Orthorhombic Cr2Nb4Si5 from first principles

The starting structure is Materials Project mp-3276.

Method
VASP relaxed the atoms and the lattice in PBE, with PBE PAW potentials (Si, Cr_pv, Nb_pv), a 520 eV cutoff, Gaussian smearing of 0.1 eV and 6×6×6 k-points along the computed cell's own vectors. The spins are collinear and spin–orbit coupling is left out, so no moment has an orbital part. An atom's moment is the part within a sphere round it, so the atoms' moments needn't add up to the cell's. In a test, a search of spin orders like the one below ended with antiparallel spins for three in four known antiferromagnets, and with parallel ones for seven in eight ferromagnets.

Computing times, on virtual CPUs of a shared Intel Xeon server
Method | k-points | Work | Runs | Total CPU time
PBE (VASP) | 6×6×6 | 1 cell of 22 atoms, relaxed | 4 | 8 h
A total includes any relaxation, mostly from another method's geometry, and further runs for band edges, spin states, other properties or references, whose cells and meshes can differ.

The PBE formation energy is against the pure elements, each relaxed by the same method, and has no fitted corrections. In a test on known compounds, such values lay typically 0.05 eV per atom from measured enthalpies, and over 0.18 in one case of ten. It doesn't show whether the crystal is stable against other compounds.

Results
Net spin moment of the 22-atom cell: PBE gives 1.39 μB
Formation energy: PBE gives −0.523 eV/atom
Volume: PBE gives 14.48 Å³ per atom

In PBE the state given has parallel spins, and no gap or one of under 0.1 eV. Its spins started with sizes of 3 μB on Cr. The crystal was first relaxed from a start with parallel spins, and two other patterns of signs were then tried at that geometry. The first state is the one given. The nearest other had antiparallel spins that cancel, and lay within 1 meV per atom of Cr of it, above or below. So small a difference leaves the true order open. The relaxation kept the symmetry of the atoms and their starting spins. Any distortions of under 0.02 Å were then averaged out.

Structure
The crystal is orthorhombic (Ibam). Its 22-atom cell in POSCAR format:
Cr2Nb4Si5
1.0
0 0 4.9579
7.8835 0 0
-3.9418 8.1503 2.479
Si Cr Nb
10 4 8
Direct
0.75 0 0
0.25 0 0
0.5704 0.5117 0.8591
0.4296 0.4883 0.1409
0.9296 0.6526 0.1409
0.0704 0.3474 0.8591
0.782 0.424 0.436
0.218 0.576 0.564
0.282 0.012 0.436
0.718 0.988 0.564
0.4433 0.3067 0.6134
0.0567 0.6933 0.3866
0.5567 0.6933 0.3866
0.9433 0.3067 0.6134
0.9365 0.3194 0.1269
0.0635 0.6806 0.8731
0.5635 0.1925 0.8731
0.4365 0.8075 0.1269
0.6432 0.7437 0.7137
0.3568 0.2563 0.2863
0.8568 0.03 0.2863
0.1432 0.97 0.7137

Spin moments in μB, in the same order of atoms:
PBE: 0.00 0.00 0.00 0.00 0.00 0.00 −0.01 −0.01 −0.01 −0.01 0.31 0.31 0.31 0.31 0.02 0.02 0.02 0.02 0.00 0.00 0.00 0.00